Computed properties of YAlBr6 (C2)

This crystal was modelled from InBr3 (C2/m) by replacing 50% of the In by Y in an ordered pattern, then replacing In by Al.

Method
VASP relaxed the cell in HSE06+D3, with PBE PAW potentials (Al, Br, Y_sv), a 450 eV cutoff, Gaussian smearing of 0.02 eV, 25% exact exchange screened at 0.2 1/Å, and energies, forces and stresses corrected to twice the k-points along each axis by r2SCAN's change. A copy was also relaxed with r2SCAN+D3(BJ) (our DFT code).

Computing times, on virtual CPUs of a shared AMD EPYC server
Method | k-points | One run
HSE06+D3 (VASP) | 2×2×2 | not given
r2SCAN+D3(BJ) (our DFT code) | 4×4×4 | 68 s on 1 CPU
DD-PBE0 (our DFT code) | 2×2×2 | 34 s on 1 CPU
One run is the wall time to compute the 8-atom cell from scratch, at fixed geometry with those k-points, plus any analysis of its bands, orbitals and charges, which differs between methods. One run of DD-PBE0 (our DFT code) leaves out the run for its permittivity. Semilocal runs correct the energies, forces and stresses of HSE06+D3 (VASP) for a coarse k-mesh, and a single run's time leaves them out.

The formation energy's elemental references include the Br2 molecule. HSE06+D3 (VASP): In tests on layered crystals, this functional mostly had a layer's own lattice within 1%, but put the layers 2 to 3% too far apart. The HSE06+D3 k-mesh is coarse, which can put its gap about 0.1 eV off.

Structure
The crystal is monoclinic (C2). Its primitive cell in JSON:
{"lattice_angstrom": [[3.3929, -5.8784, -0.0081], [3.3929, 5.8784, -0.0081], [-2.2185, 0.0, 6.4775]], "species": ["Br", "Br", "Br", "Br", "Br", "Br", "Y", "Al"], "fractional": [[0.2345, 0.2032, 0.2324], [0.7968, 0.7655, 0.7676], [0.0849, 0.4557, 0.7697], [0.9452, 0.6062, 0.2266], [0.5443, 0.9151, 0.2303], [0.3938, 0.0548, 0.7734], [0.834, 0.166, 0.0], [0.1665, 0.8335, 0.0]]}

Properties
Band gap (eV): HSE06+D3 gives 4.62, r2SCAN+D3(BJ) gives 3.90
Formation energy (eV/atom): r2SCAN+D3(BJ) gives −1.891
Volume per atom (Å³): HSE06+D3 gives 32.27, r2SCAN+D3(BJ) gives 30.93
Harmonic-mean hole mass (m_e): r2SCAN+D3(BJ) gives 1.40

In HSE06+D3 the gap is indirect; the valence edge is mainly Br p; the conduction edge is mainly Y d and Al s. The hybrid DD-PBE0 in our DFT code disagrees on the band gap, giving 5.80 eV.

Stability
At 0 K, HSE06+D3 finds no imaginary vibration at the zone centre.